Relaxed structures: WMo3S4Se4

A uniaxial stress strained WMo3S4Se4 along [11-20]. Positive strain is tensile. The atoms and the rest of the lattice relaxed, so that the only stress is the imposed one.

WMo3S4Se4 (P3m1), -3% uniaxial strain along [11-20], relaxed in PBE+D3(BJ) (VASP):
{"group": "Cm", "cell": {"a": 5.595, "b": 3.116, "c": 24.96, "beta": 90.02}, "sites": [["Mo", "2a", 0.3337, 0, 0.1267], ["Mo", "2a", 0.3343, 0, 0.6182], ["Mo", "2a", 0.499, 0.5, 0.878], ["S", "2a", 0.0032, 0, 0.5564], ["S", "2a", 0.3301, 0, 0.9398], ["S", "2a", 0.3306, 0, 0.3143], ["S", "2a", 0.3308, 0, 0.4399], ["Se", "2a", 0.0028, 0, 0.058], ["Se", "2a", 0.003, 0, 0.1953], ["Se", "2a", 0.0032, 0, 0.6874], ["Se", "2a", 0.3301, 0, 0.8088], ["W", "2a", 0.4994, 0.5, 0.3771]]}

WMo3S4Se4 (P3m1), -1.5% uniaxial strain along [11-20], relaxed in PBE+D3(BJ) (VASP):
{"group": "Cm", "cell": {"a": 5.579, "b": 3.164, "c": 24.908, "beta": 90.01}, "sites": [["Mo", "2a", 0.3335, 0, 0.1266], ["Mo", "2a", 0.3337, 0, 0.6183], ["Mo", "2a", 0.4997, 0.5, 0.8779], ["S", "2a", 0.0015, 0, 0.5566], ["S", "2a", 0.3318, 0, 0.9397], ["S", "2a", 0.332, 0, 0.3144], ["S", "2a", 0.332, 0, 0.4398], ["Se", "2a", 0.0014, 0, 0.0581], ["Se", "2a", 0.0014, 0, 0.1952], ["Se", "2a", 0.0015, 0, 0.6873], ["Se", "2a", 0.3319, 0, 0.809], ["W", "2a", 0.4997, 0.5, 0.3771]]}

WMo3S4Se4 (P3m1), +1.5% uniaxial strain along [11-20], relaxed in PBE+D3(BJ) (VASP):
{"group": "Cm", "cell": {"a": 5.544, "b": 3.26, "c": 24.798, "beta": 90.0}, "sites": [["Mo", "2a", 0.1669, 0.5, 0.1266], ["Mo", "2a", 0.1671, 0.5, 0.6184], ["Mo", "2a", 0.4996, 0.5, 0.8779], ["S", "2a", 0.0016, 0, 0.5569], ["S", "2a", 0.1651, 0.5, 0.9394], ["S", "2a", 0.1652, 0.5, 0.3147], ["S", "2a", 0.1652, 0.5, 0.4395], ["Se", "2a", 0.0015, 0, 0.0583], ["Se", "2a", 0.0016, 0, 0.1948], ["Se", "2a", 0.0016, 0, 0.6871], ["Se", "2a", 0.1651, 0.5, 0.8092], ["W", "2a", 0.4996, 0.5, 0.3771]]}

WMo3S4Se4 (P3m1), +3% uniaxial strain along [11-20], relaxed in PBE+D3(BJ) (VASP):
{"group": "Cm", "cell": {"a": 5.524, "b": 3.308, "c": 24.744, "beta": 90.0}, "sites": [["Mo", "2a", 0.1676, 0.5, 0.8734], ["Mo", "2a", 0.1684, 0.5, 0.3816], ["Mo", "2a", 0.4989, 0.5, 0.1221], ["S", "2a", 0.0043, 0, 0.4429], ["S", "2a", 0.1625, 0.5, 0.5606], ["S", "2a", 0.1626, 0.5, 0.6852], ["S", "2a", 0.163, 0.5, 0.0607], ["Se", "2a", 0.0036, 0, 0.8053], ["Se", "2a", 0.0037, 0, 0.9415], ["Se", "2a", 0.0042, 0, 0.313], ["Se", "2a", 0.1631, 0.5, 0.1907], ["W", "2a", 0.4981, 0.5, 0.6229]]}

WMo3S4Se4 (P3m1), +3% uniaxial strain along [11-20], other dimensions held, relaxed in PBE+D3(BJ) (VASP):
{"group": "Cm", "cell": {"a": 5.563, "b": 3.308, "c": 24.854, "beta": 90.0}, "sites": [["Mo", "2a", 0.1675, 0.5, 0.1266], ["Mo", "2a", 0.1681, 0.5, 0.6185], ["Mo", "2a", 0.499, 0.5, 0.8779], ["S", "2a", 0.0034, 0, 0.5575], ["S", "2a", 0.1633, 0.5, 0.439], ["S", "2a", 0.1633, 0.5, 0.3151], ["S", "2a", 0.1637, 0.5, 0.9389], ["Se", "2a", 0.003, 0, 0.0589], ["Se", "2a", 0.003, 0, 0.1942], ["Se", "2a", 0.0033, 0, 0.6866], ["Se", "2a", 0.1638, 0.5, 0.8097], ["W", "2a", 0.4984, 0.5, 0.3771]]}
